Relaxed structures: CuTiNS

Hydrostatic pressure was applied to CuTiNS. The atoms and the lattice relaxed at each pressure.

CuTiNS (R-3m), at 4 GPa, relaxed in r2SCAN (VASP):
{"group": "R-3m", "cell": {"a": 3.471, "c": 28.614}, "sites": [["Cu", "6c", 0, 0, 0.1916], ["N", "6c", 0, 0, 0.3047], ["S", "6c", 0, 0, 0.1046], ["Ti", "6c", 0, 0, 0.3739]]}

CuTiNS (R-3m), at 4 GPa, relaxed in PBEsol (VASP):
{"group": "R-3m", "cell": {"a": 3.442, "c": 28.441}, "sites": [["Cu", "6c", 0, 0, 0.1918], ["N", "6c", 0, 0, 0.3042], ["S", "6c", 0, 0, 0.1044], ["Ti", "6c", 0, 0, 0.3736]]}

CuTiNS (R-3m), at 8 GPa, relaxed in r2SCAN (VASP):
{"group": "R-3m", "cell": {"a": 3.447, "c": 28.372}, "sites": [["Cu", "6c", 0, 0, 0.1915], ["N", "6c", 0, 0, 0.3045], ["S", "6c", 0, 0, 0.1045], ["Ti", "6c", 0, 0, 0.3742]]}

CuTiNS (R-3m), at 8 GPa, relaxed in PBEsol (VASP):
{"group": "R-3m", "cell": {"a": 3.419, "c": 28.184}, "sites": [["Cu", "6c", 0, 0, 0.1917], ["N", "6c", 0, 0, 0.3041], ["S", "6c", 0, 0, 0.1042], ["Ti", "6c", 0, 0, 0.3741]]}

CuTiNS (R-3m), at 16 GPa, relaxed in r2SCAN (VASP):
{"group": "R-3m", "cell": {"a": 3.403, "c": 27.957}, "sites": [["Cu", "6c", 0, 0, 0.1913], ["N", "6c", 0, 0, 0.3043], ["S", "6c", 0, 0, 0.1044], ["Ti", "6c", 0, 0, 0.3749]]}

CuTiNS (R-3m), at 16 GPa, relaxed in PBEsol (VASP):
{"group": "R-3m", "cell": {"a": 3.378, "c": 27.756}, "sites": [["Cu", "6c", 0, 0, 0.1916], ["N", "6c", 0, 0, 0.3039], ["S", "6c", 0, 0, 0.104], ["Ti", "6c", 0, 0, 0.3748]]}
